Relaxed structures: SnSiGe2

A uniaxial stress strained SnSiGe2 along [0001]. Positive strain is tensile. Indices refer to the conventional cell of the ordered crystal (R3m). The atoms and the rest of the lattice relaxed, so that the only stress is the imposed one.

SnSiGe2 (R3m), -1.6% uniaxial strain along [0001], relaxed in PBE (VASP):
{"group": "R3m", "cell": {"a": 4.185, "c": 20.205}, "sites": [["Ge", "3a", 0, 0, 0.2435], ["Ge", "3a", 0, 0, 0.7567], ["Si", "3a", 0, 0, 0.1249], ["Sn", "3a", 0, 0, 0.625]]}

SnSiGe2 (R3m), -0.8% uniaxial strain along [0001], relaxed in PBE (VASP):
{"group": "R3m", "cell": {"a": 4.178, "c": 20.369}, "sites": [["Ge", "3a", 0, 0, 0.2435], ["Ge", "3a", 0, 0, 0.7568], ["Si", "3a", 0, 0, 0.8749], ["Sn", "3a", 0, 0, 0.3748]]}

SnSiGe2 (R3m), +0.8% uniaxial strain along [0001], relaxed in PBE (VASP):
{"group": "R3m", "cell": {"a": 4.167, "c": 20.698}, "sites": [["Ge", "3a", 0, 0, 0.2439], ["Ge", "3a", 0, 0, 0.7573], ["Si", "3a", 0, 0, 0.8744], ["Sn", "3a", 0, 0, 0.3744]]}

SnSiGe2 (R3m), +1.6% uniaxial strain along [0001], relaxed in PBE (VASP):
{"group": "R3m", "cell": {"a": 4.161, "c": 20.862}, "sites": [["Ge", "3a", 0, 0, 0.2424], ["Ge", "3a", 0, 0, 0.756], ["Si", "3a", 0, 0, 0.1258], ["Sn", "3a", 0, 0, 0.6258]]}

SnSiGe2 (R3m), +1.6% uniaxial strain along [0001], other dimensions held, relaxed in PBE (VASP):
{"group": "R3m", "cell": {"a": 4.172, "c": 20.862}, "sites": [["Ge", "3a", 0, 0, 0.244], ["Ge", "3a", 0, 0, 0.7575], ["Si", "3a", 0, 0, 0.8742], ["Sn", "3a", 0, 0, 0.3743]]}
